Relaxed structures: Ag9InSnBi

A uniaxial stress strained Ag9InSnBi along [100]. Positive strain is tensile. Indices refer to the conventional cell of the ordered crystal (Amm2). The atoms and the rest of the lattice relaxed, so that the only stress is the imposed one.

Ag9InSnBi (Amm2), -0.75% uniaxial strain along [100], relaxed in PBEsol (GPAW):
{"group": "Amm2", "cell": {"a": 4.149, "b": 5.999, "c": 17.854}, "sites": [["Ag", "2a", 0, 0, 0.1624], ["Ag", "2a", 0, 0, 0.5047], ["Ag", "2a", 0, 0, 0.8323], ["Ag", "4e", 0.5, 0.2433, 0.7456], ["Ag", "4e", 0.5, 0.2449, 0.9205], ["Ag", "4e", 0.5, 0.2477, 0.5842], ["Bi", "2a", 0, 0, 0.333], ["In", "2a", 0, 0, 0.6674], ["Sn", "2a", 0, 0, 0.9996]]}

Ag9InSnBi (Amm2), +0.75% uniaxial strain along [100], relaxed in PBEsol (GPAW):
{"group": "Amm2", "cell": {"a": 4.211, "b": 5.953, "c": 17.767}, "sites": [["Ag", "2a", 0, 0, 0.1622], ["Ag", "2a", 0, 0, 0.505], ["Ag", "2a", 0, 0, 0.8323], ["Ag", "4e", 0.5, 0.2439, 0.7458], ["Ag", "4e", 0.5, 0.2451, 0.9204], ["Ag", "4e", 0.5, 0.2482, 0.5841], ["Bi", "2a", 0, 0, 0.3331], ["In", "2a", 0, 0, 0.6676], ["Sn", "2a", 0, 0, 0.9992]]}

Ag9InSnBi (Amm2), +1.5% uniaxial strain along [100], relaxed in PBEsol (GPAW):
{"group": "Amm2", "cell": {"a": 4.243, "b": 5.933, "c": 17.723}, "sites": [["Ag", "2a", 0, 0, 0.1621], ["Ag", "2a", 0, 0, 0.5052], ["Ag", "2a", 0, 0, 0.8323], ["Ag", "4e", 0.5, 0.2441, 0.7459], ["Ag", "4e", 0.5, 0.2452, 0.9203], ["Ag", "4e", 0.5, 0.2483, 0.5841], ["Bi", "2a", 0, 0, 0.3332], ["In", "2a", 0, 0, 0.6677], ["Sn", "2a", 0, 0, 0.999]]}

Ag9InSnBi (Amm2), +1.5% uniaxial strain along [100], other dimensions held, relaxed in PBEsol (GPAW):
{"group": "Amm2", "cell": {"a": 4.243, "b": 5.975, "c": 17.811}, "sites": [["Ag", "2a", 0, 0, 0.1621], ["Ag", "2a", 0, 0, 0.5052], ["Ag", "2a", 0, 0, 0.8322], ["Ag", "4e", 0.5, 0.2439, 0.7458], ["Ag", "4e", 0.5, 0.245, 0.9204], ["Ag", "4e", 0.5, 0.2482, 0.5841], ["Bi", "2a", 0, 0, 0.3332], ["In", "2a", 0, 0, 0.6677], ["Sn", "2a", 0, 0, 0.9991]]}
